Crystal record: Sc2CoAl3 (P63/mmc)

The starting structure is that of Sc2RuAl3 (P63/mmc), with Ru replaced by Co.

Method
VASP relaxed the atoms and the lattice in PBE, with PBE PAW potentials (Al, Sc_sv, Co), a 520 eV cutoff, Gaussian smearing of 0.1 eV and 6×6×3 k-points along the computed cell's own vectors. The spins are collinear and spin–orbit coupling is left out, so no moment has an orbital part. An atom's moment is the part within a sphere round it, so the atoms' moments needn't add up to the cell's.

Computing times, on virtual CPUs of a shared server
Method | k-points | Work | Runs | Total CPU time
PBE (VASP) | 6×6×3 | 1 cell of 12 atoms, relaxed | 6 | 2.8 h
A total includes any relaxation, mostly from another method's geometry, and further runs for band edges, spin states, other properties or references, whose cells and meshes can differ.

The PBE formation energy is against the pure elements, each relaxed by the same method, and has no fitted corrections. In a test on known compounds, such values lay typically 0.05 eV per atom from measured enthalpies, and over 0.18 in one case of ten. It doesn't show whether the crystal is stable against other compounds.

Structure
The crystal is hexagonal, P63/mmc (No. 194), with a = 5.291 Å, c = 8.270 Å. These and the sites are of the conventional cell, and the computed one has 12 atoms.

Element | Site | Position | Spin moment in PBE (μB)
Al | 6h | 0.3288, 0.1644, 1/4 | 0.00
Sc | 4f | 1/3, 2/3, 0.0555 | 0.00
Co | 2a | 0, 0, 0 | 0.00

Results
Property | Method and value
Net spin moment of the 12-atom cell | PBE gives 0.00 μB
Formation energy | PBE gives −0.537 eV/atom
Volume | PBE gives 16.71 Å³ per atom

In PBE the state given has no atom with a moment of 0.1 μB or more, and no gap or one of under 0.1 eV. Its spins started with sizes of 2.5 μB on Co. The crystal was first relaxed from a start with parallel spins, and two other patterns of signs were then tried at that geometry. Both ended with much the same moments as the first. An order that wasn't tried may lie lower. The relaxation kept the symmetry of the atoms and their starting spins. Any distortions of under 0.02 Å were then averaged out.